Crystal record: ZnIn2HfO6 (P-6m2)

This crystal was modelled from MgIn2GeO6 (P-6m2; itself made from InGaO3 by substitution) by replacing Ge by Hf, then replacing Mg by Zn.

VASP relaxed the cell in PBE, with PBE PAW potentials (O, Zn, In_d, Hf_pv), a 520 eV cutoff, Gaussian smearing of 0.1 eV. A copy was also relaxed with the machine-learned potential SevenNet-l3i5.

Computing times, on virtual CPUs of a shared server
Method | k-points | One run
PBE (VASP) | 10×10×3 | 4.8 min on 1 CPU
SevenNet-l3i5 | n/a | under 1 s on 1 CPU
One run is the wall time to compute the 10-atom cell from scratch, at fixed geometry with those k-points, plus any analysis of its bands, orbitals and charges, which differs between methods.

A machine-learned potential finds that this structure, once disturbed, distorts and gains at least 104 meV per atom.

Property | PBE | SevenNet-l3i5
Formation energy (eV/atom) | −1.909 | −1.925
Volume per atom (Å³) | 13.24 | 13.19
Bulk modulus (GPa) | n/a | 146

It has no band gap in PBE.

At 0 K, SevenNet-l3i5 finds it unstable, with imaginary vibration at the zone centre (down to 33i cm⁻¹).

The crystal is hexagonal (P-6m2). Its primitive cell in POSCAR format:
ZnIn2HfO6
1.0
3.5203 0 0
-1.7601 3.0486 0
0 0 12.3369
O Zn Hf In
6 1 1 2
Direct
0.3333 0.6667 0.1631
0.6667 0.3333 0.6745
0.6667 0.3333 0.3255
0.3333 0.6667 0.8369
0 0 0
0 0 0.5
0.6667 0.3333 0.5
0.3333 0.6667 0
0 0 0.2729
0 0 0.7271

Hf has 5 O at 2.01 to 2.03 Å; Zn has 5 O at 2.03 to 2.15 Å; In has 7 O at 2.13 to 2.80 Å.